Relaxed structures: MnNi3

In MnNi3, one Mn atom in 8 was replaced by Ti, V or Mo. All runs used one cell of 32 atoms, in which the atoms and the lattice relaxed.

Ti substituting for Mn in MnNi3 (Pm-3m), 1 in 8, spin-polarized, relaxed in r2SCAN:
{"group": "Pm-3m", "cell": {"a": 7.105}, "sites": [["Mn", "1b", 0.5, 0.5, 0.5], ["Mn", "3c", 0, 0.5, 0.5], ["Mn", "3d", 0, 0, 0.5], ["Ni", "12i", 0, 0.2504, 0.2504], ["Ni", "12j", 0.25, 0.25, 0.5], ["Ti", "1a", 0, 0, 0]]}

Ti substituting for Mn in MnNi3 (Pm-3m), 1 in 8, spin-polarized, relaxed in PBEsol:
{"group": "Pm-3m", "cell": {"a": 7.025}, "sites": [["Mn", "1b", 0.5, 0.5, 0.5], ["Mn", "3c", 0, 0.5, 0.5], ["Mn", "3d", 0, 0, 0.5], ["Ni", "12i", 0, 0.2509, 0.2509], ["Ni", "12j", 0.2502, 0.2502, 0.5], ["Ti", "1a", 0, 0, 0]]}

V substituting for Mn in MnNi3 (Pm-3m), 1 in 8, spin-polarized, relaxed in r2SCAN (doubtful):
{"group": "Pm-3m", "cell": {"a": 7.092}, "sites": [["Mn", "1b", 0.5, 0.5, 0.5], ["Mn", "3c", 0, 0.5, 0.5], ["Mn", "3d", 0, 0, 0.5], ["Ni", "12i", 0, 0.2476, 0.2476], ["Ni", "12j", 0.2495, 0.2495, 0.5], ["V", "1a", 0, 0, 0]]}

V substituting for Mn in MnNi3 (Pm-3m), 1 in 8, spin-polarized, relaxed in PBEsol:
{"group": "Pm-3m", "cell": {"a": 7.011}, "sites": [["Mn", "1b", 0.5, 0.5, 0.5], ["Mn", "3c", 0, 0.5, 0.5], ["Mn", "3d", 0, 0, 0.5], ["Ni", "12i", 0, 0.2482, 0.2482], ["Ni", "12j", 0.2496, 0.2496, 0.5], ["V", "1a", 0, 0, 0]]}

Mo substituting for Mn in MnNi3 (Pm-3m), 1 in 8, spin-polarized, relaxed in r2SCAN:
{"group": "Pm-3m", "cell": {"a": 7.112}, "sites": [["Mn", "1b", 0.5, 0.5, 0.5], ["Mn", "3c", 0, 0.5, 0.5], ["Mn", "3d", 0, 0, 0.5], ["Mo", "1a", 0, 0, 0], ["Ni", "12i", 0, 0.2498, 0.2498], ["Ni", "12j", 0.2501, 0.2501, 0.5]]}

Mo substituting for Mn in MnNi3 (Pm-3m), 1 in 8, spin-polarized, relaxed in PBEsol:
{"group": "Pm-3m", "cell": {"a": 7.032}, "sites": [["Mn", "1b", 0.5, 0.5, 0.5], ["Mn", "3c", 0, 0.5, 0.5], ["Mn", "3d", 0, 0, 0.5], ["Mo", "1a", 0, 0, 0], ["Ni", "12i", 0, 0.2502, 0.2502], ["Ni", "12j", 0.2502, 0.2502, 0.5]]}
